ZrRhCo4 (F-43m)

ZrRhCo4 was derived from NbRhNi4 (F-43m) by replacing Ni by Co, then replacing Nb by Zr.

Method
Our DFT code relaxed the cell in r2SCAN, with our DFT code's soft PAW datasets, plane waves to 500 eV, Gaussian smearing of 0.1 eV. A copy was also relaxed with the hybrid HSE06 (our DFT code), PBEsol (our DFT code) and the machine-learned potential MACE-MPA-0.

Computing times, on virtual CPUs of a shared AMD EPYC server
Method | k-points | One run
r2SCAN (our DFT code) | 11×11×11 | 92 s on 1 CPU
PBEsol (our DFT code) | 11×11×11 | 58 s on 1 CPU
OFR2 (VASP) | 11×11×11 | not given
r2SCAN+rVV10 (our DFT code) | 11×11×11 | 65 s on 1 CPU
HSE06 (our DFT code) | 9×9×9 | 54 s on 16 CPUs
MACE-MPA-0 | n/a | under 1 s on 1 CPU
PBEsol+DMFT (w2dynamics) | 16×16×16 | not given
One run is the wall time to compute the 6-atom cell from scratch, at fixed geometry with those k-points, plus any analysis of its bands, orbitals and charges, which differs between methods. DMFT's k-points and times are for primitive cells, which can have fewer atoms, and one run covers its bands and all the iterations of its loop.

r2SCAN tends to overstate a metal's moments. HSE06 tends to make a metal's bands too wide and its moments too large, so a GGA is often nearer to measurement. The density of states is a broadened average over interpolated bands, and can be 20% or more from the value at the Fermi level itself. The spins were started parallel, and another order may lie lower.

Properties
Property | r2SCAN | HSE06 | PBEsol | MACE-MPA-0
Formation energy (eV/atom) | −0.272 | −0.333 | −0.255 | −0.252
Spin moment per atom (μB) | 1.19 | 1.16 | 1.04 | n/a
Volume per atom (Å³) | 12.91 | 13.47 | 12.52 | 13.12
Bulk modulus (GPa) | n/a | n/a | 220 | 184
Density of states at E_F (states/eV per atom) | 0.83 | 0.55 | 1.27 | n/a
Shear modulus (GPa) | n/a | n/a | 89 | 82
Debye temperature from elasticity (K) | n/a | n/a | 438 | 425
Highest phonon at Γ (cm⁻¹) | 290 | n/a | 352 | 252

It has no band gap in r2SCAN, and the states at the Fermi level are mainly Co d. It has none in HSE06 either. Dynamical mean-field theory (PBEsol+DMFT in w2dynamics; U = 7.3 eV and J = 0.88 eV on Co d; U = 4.5 eV and J = 0.67 eV on Rh d) describes the paramagnet at 600 K. Such results depend on U and J. The paramagnet is a Fermi liquid. It has a mass enhancement of 2.0 and unscreened d moments of up to 0.7 μB.

Stability
At 0 K, r2SCAN finds no imaginary vibration at the zone centre.

Structure
data_ZrRhCo4
_symmetry_space_group_name_H-M 'F-43m'
_symmetry_Int_Tables_number 216
_cell_length_a 6.767
_cell_length_b 6.767
_cell_length_c 6.767
_cell_angle_alpha 90
_cell_angle_beta 90
_cell_angle_gamma 90
loop_
_atom_site_label
_atom_site_fract_x
_atom_site_fract_y
_atom_site_fract_z
Co1 0.1249 0.1249 0.6249
Zr1 0 0 0
Rh1 0.25 0.25 0.25